Relaxed structures: Cu2CdPbS2Se2

Shear strain was applied to Cu2CdPbS2Se2 between [010] and [100]. The strain is the decrease of the right angle between them, in hundredths of a radian. Indices refer to the conventional cell of the ordered crystal (C2). On the tetragonal axes of the simpler crystal in which S and Se aren't told apart, [010] is of the type <100> and [100] is of the type <101>. Only the atoms relaxed in the strained cells.

Cu2CdPbS2Se2 (C2), relaxed in SG4 (VASP):
{"group": "C2", "cell": {"a": 12.632, "b": 5.71, "c": 5.74, "beta": 116.84}, "sites": [["Cd", "2a", 0, 0.4946, 0], ["Cu", "4c", 0.25, 0.0019, 0.2772], ["Pb", "2b", 0, 0.014, 0.5], ["S", "4c", 0.1449, 0.2592, 0.3879], ["Se", "4c", 0.1499, 0.7483, 0.9034]]}

Cu2CdPbS2Se2 (C2), relaxed in HSE06 (our DFT code):
{"group": "C2", "cell": {"a": 12.703, "b": 5.784, "c": 5.806, "beta": 116.84}, "sites": [["Cd", "2a", 0, 0.4941, 0], ["Cu", "4c", 0.2498, 0.5028, 0.7215], ["Pb", "2b", 0, 0.0105, 0.5], ["S", "4c", 0.1383, 0.2536, 0.3889], ["Se", "4c", 0.1446, 0.7551, 0.8937]]}

Cu2CdPbS2Se2 (C2), relaxed in HSE03 (our DFT code):
{"group": "C2", "cell": {"a": 12.718, "b": 5.79, "c": 5.813, "beta": 116.85}, "sites": [["Cd", "2a", 0, 0.4941, 0], ["Cu", "4c", 0.2498, 0.5028, 0.7216], ["Pb", "2b", 0, 0.0108, 0.5], ["S", "4c", 0.1388, 0.254, 0.3888], ["Se", "4c", 0.145, 0.7546, 0.8944]]}

Cu2CdPbS2Se2 (C2), +1.2% shear strain between [010] and [100], relaxed in r2SCAN (our DFT code):
8
Lattice="-2.8415 6.3617 0.0063 2.9183 6.3962 0.0064 -0.0156 -2.6013 -5.1604" pbc="T T T"
Cd -0.014 3.786 -5.143
Se 1.475 5.922 -4.645
Cu 0.062 7.688 -3.724
S -1.381 2.935 -3.158
Pb -2.767 5.069 -2.563
S -1.343 7.196 -2
Cu 0.029 2.475 -1.427
Se 1.456 4.239 -0.512

Cu2CdPbS2Se2 (C2), +1.2% shear strain between [010] and [100], relaxed in PBEsol (our DFT code):
8
Lattice="-2.8124 6.3176 0 2.8884 6.3518 0 -0.0155 -2.5781 -5.1148" pbc="T T T"
Cd -0.015 3.763 -5.105
Se 1.448 5.897 -4.629
Cu 0.061 7.639 -3.701
S -1.355 2.9 -3.138
Pb -2.737 5.037 -2.548
S -1.319 7.166 -1.986
Cu 0.028 2.46 -1.415
Se 1.432 4.197 -0.495

Cu2CdPbS2Se2 (C2), +1.2% shear strain between [010] and [100], relaxed in SG4 (VASP):
8
Lattice="-2.8166 6.2991 0.0121 2.8927 6.3332 0.0122 -0.0155 -2.5804 -5.1262" pbc="T T T"
Cd -0.009 3.743 -5.103
Se 1.457 5.88 -4.62
Cu 0.058 7.613 -3.688
S -1.363 2.893 -3.134
Pb -2.745 5.017 -2.541
S -1.326 7.133 -1.977
Cu 0.026 2.447 -1.416
Se 1.44 4.176 -0.491

Cu2CdPbS2Se2 (C2), +1.2% shear strain between [010] and [100], relaxed in HSE06 (our DFT code):
8
Lattice="-2.8532 6.3346 0.0217 2.9304 6.3689 0.0218 -0.0157 -2.6026 -5.1894" pbc="T T T"
Cd -0.012 3.756 -5.159
Se 1.512 5.867 -4.615
Cu 0.062 7.652 -3.71
S -1.409 2.99 -3.16
Pb -2.8 5.04 -2.567
S -1.379 7.081 -1.994
Cu 0.032 2.459 -1.433
Se 1.5 4.242 -0.541

Cu2CdPbS2Se2 (C2), +1.2% shear strain between [010] and [100], relaxed in HSE03 (our DFT code):
8
Lattice="-2.8564 6.3417 0.0223 2.9336 6.3761 0.0225 -0.0157 -2.6061 -5.1957" pbc="T T T"
Cd -0.012 3.76 -5.164
Se 1.511 5.876 -4.623
Cu 0.062 7.659 -3.714
S -1.408 2.987 -3.163
Pb -2.802 5.045 -2.569
S -1.379 7.096 -1.995
Cu 0.031 2.462 -1.434
Se 1.499 4.244 -0.538

Cu2CdPbS2Se2 (C2), +2.4% shear strain between [010] and [100], relaxed in r2SCAN (our DFT code):
8
Lattice="-2.8031 6.3445 0.0063 2.9567 6.4134 0.0064 -0.0313 -2.6013 -5.1604" pbc="T T T"
Cd 0.008 3.793 -5.133
Se 1.514 5.923 -4.65
Cu 0.11 7.692 -3.725
S -1.368 2.922 -3.162
Pb -2.738 5.061 -2.553
S -1.293 7.183 -2.005
Cu 0.043 2.479 -1.428
Se 1.477 4.241 -0.516

Cu2CdPbS2Se2 (C2), +2.4% shear strain between [010] and [100], relaxed in PBEsol (our DFT code):
8
Lattice="-2.7744 6.3005 0 2.9265 6.3689 0 -0.0309 -2.5781 -5.1148" pbc="T T T"
Cd 0.007 3.77 -5.095
Se 1.485 5.899 -4.634
Cu 0.109 7.644 -3.701
S -1.343 2.887 -3.142
Pb -2.708 5.028 -2.538
S -1.27 7.153 -1.992
Cu 0.042 2.464 -1.415
Se 1.454 4.199 -0.499

Cu2CdPbS2Se2 (C2), +2.4% shear strain between [010] and [100], relaxed in SG4 (VASP):
8
Lattice="-2.7785 6.282 0.0121 2.9308 6.3502 0.0122 -0.031 -2.5804 -5.1262" pbc="T T T"
Cd 0.012 3.75 -5.093
Se 1.495 5.881 -4.626
Cu 0.105 7.618 -3.689
S -1.351 2.88 -3.138
Pb -2.715 5.009 -2.531
S -1.277 7.119 -1.983
Cu 0.04 2.451 -1.416
Se 1.461 4.178 -0.496

Cu2CdPbS2Se2 (C2), +2.4% shear strain between [010] and [100], relaxed in HSE06 (our DFT code):
8
Lattice="-2.8147 6.3175 0.0216 2.9689 6.3861 0.0218 -0.0314 -2.6026 -5.1894" pbc="T T T"
Cd 0.01 3.763 -5.15
Se 1.547 5.871 -4.62
Cu 0.11 7.657 -3.709
S -1.392 2.975 -3.163
Pb -2.771 5.029 -2.562
S -1.334 7.066 -1.999
Cu 0.048 2.463 -1.431
Se 1.525 4.247 -0.545

Cu2CdPbS2Se2 (C2), +2.4% shear strain between [010] and [100], relaxed in HSE03 (our DFT code):
8
Lattice="-2.8178 6.3246 0.0223 2.9722 6.3932 0.0225 -0.0314 -2.6061 -5.1957" pbc="T T T"
Cd 0.01 3.766 -5.156
Se 1.546 5.879 -4.628
Cu 0.11 7.664 -3.713
S -1.392 2.972 -3.167
Pb -2.772 5.034 -2.564
S -1.333 7.08 -2
Cu 0.048 2.466 -1.432
Se 1.524 4.248 -0.542

Cu2CdPbS2Se2 (C2), +3.6% shear strain between [010] and [100], relaxed in r2SCAN (our DFT code):
8
Lattice="-2.7647 6.3273 0.0063 2.9951 6.4306 0.0064 -0.0469 -2.6013 -5.1604" pbc="T T T"
Cd 0.031 3.802 -5.121
Se 1.555 5.926 -4.655
Cu 0.156 7.695 -3.728
S -1.358 2.909 -3.167
Pb -2.707 5.052 -2.541
S -1.242 7.17 -2.009
Cu 0.058 2.481 -1.43
Se 1.496 4.242 -0.521

Cu2CdPbS2Se2 (C2), +3.6% shear strain between [010] and [100], relaxed in PBEsol (our DFT code):
8
Lattice="-2.7364 6.2833 0 2.9645 6.386 0 -0.0464 -2.5781 -5.1148" pbc="T T T"
Cd 0.03 3.778 -5.082
Se 1.526 5.901 -4.639
Cu 0.154 7.647 -3.704
S -1.333 2.874 -3.147
Pb -2.678 5.02 -2.527
S -1.219 7.14 -1.995
Cu 0.056 2.466 -1.418
Se 1.474 4.201 -0.504

Cu2CdPbS2Se2 (C2), +3.6% shear strain between [010] and [100], relaxed in SG4 (VASP):
8
Lattice="-2.7404 6.265 0.012 2.9688 6.3673 0.0122 -0.0465 -2.5804 -5.1262" pbc="T T T"
Cd 0.036 3.759 -5.08
Se 1.535 5.883 -4.63
Cu 0.151 7.621 -3.692
S -1.34 2.866 -3.143
Pb -2.684 5.001 -2.52
S -1.226 7.106 -1.987
Cu 0.054 2.453 -1.419
Se 1.482 4.18 -0.501

Cu2CdPbS2Se2 (C2), +3.6% shear strain between [010] and [100], relaxed in HSE06 (our DFT code):
8
Lattice="-2.7761 6.3003 0.0216 3.0075 6.4032 0.0219 -0.0471 -2.6026 -5.1894" pbc="T T T"
Cd 0.033 3.77 -5.141
Se 1.585 5.874 -4.624
Cu 0.155 7.661 -3.708
S -1.377 2.961 -3.167
Pb -2.739 5.018 -2.555
S -1.288 7.051 -2.003
Cu 0.063 2.468 -1.43
Se 1.55 4.25 -0.551

Cu2CdPbS2Se2 (C2), +3.6% shear strain between [010] and [100], relaxed in HSE03 (our DFT code):
8
Lattice="-2.7792 6.3074 0.0222 3.0108 6.4104 0.0226 -0.0471 -2.6061 -5.1957" pbc="T T T"
Cd 0.033 3.773 -5.147
Se 1.584 5.882 -4.632
Cu 0.155 7.669 -3.712
S -1.377 2.958 -3.171
Pb -2.741 5.024 -2.557
S -1.286 7.066 -2.004
Cu 0.062 2.471 -1.431
Se 1.549 4.252 -0.547
